Relaxed structures: TiV2Ge2

In TiV2Ge2, a fraction x of the Ti atoms was replaced by Zr. Every composition used one cell of 10 atoms with 2 of these sites, and the atoms and the lattice relaxed.

TiV2Ge2 (P4/mbm), relaxed in PBEsol (GPAW):
{"group": "P4/mbm", "cell": {"a": 6.61, "c": 3.282}, "sites": [["Ge", "4g", 0.1347, 0.3653, 0], ["Ti", "2a", 0, 0, 0], ["V", "4h", 0.1662, 0.6662, 0.5]]}

ZrTiV4Ge4 (P4/m), relaxed in PBEsol (GPAW):
{"group": "P4/m", "cell": {"a": 6.748, "c": 3.273}, "sites": [["Ge", "4j", 0.1384, 0.3719, 0], ["Ti", "1c", 0.5, 0.5, 0], ["V", "4k", 0.1669, 0.6642, 0.5], ["Zr", "1a", 0, 0, 0]]}

ZrV2Ge2 (P4/mbm), relaxed in PBEsol (GPAW):
{"group": "P4/mbm", "cell": {"a": 6.891, "c": 3.253}, "sites": [["Ge", "4g", 0.1322, 0.3678, 0], ["V", "4h", 0.1634, 0.6634, 0.5], ["Zr", "2a", 0, 0, 0]]}
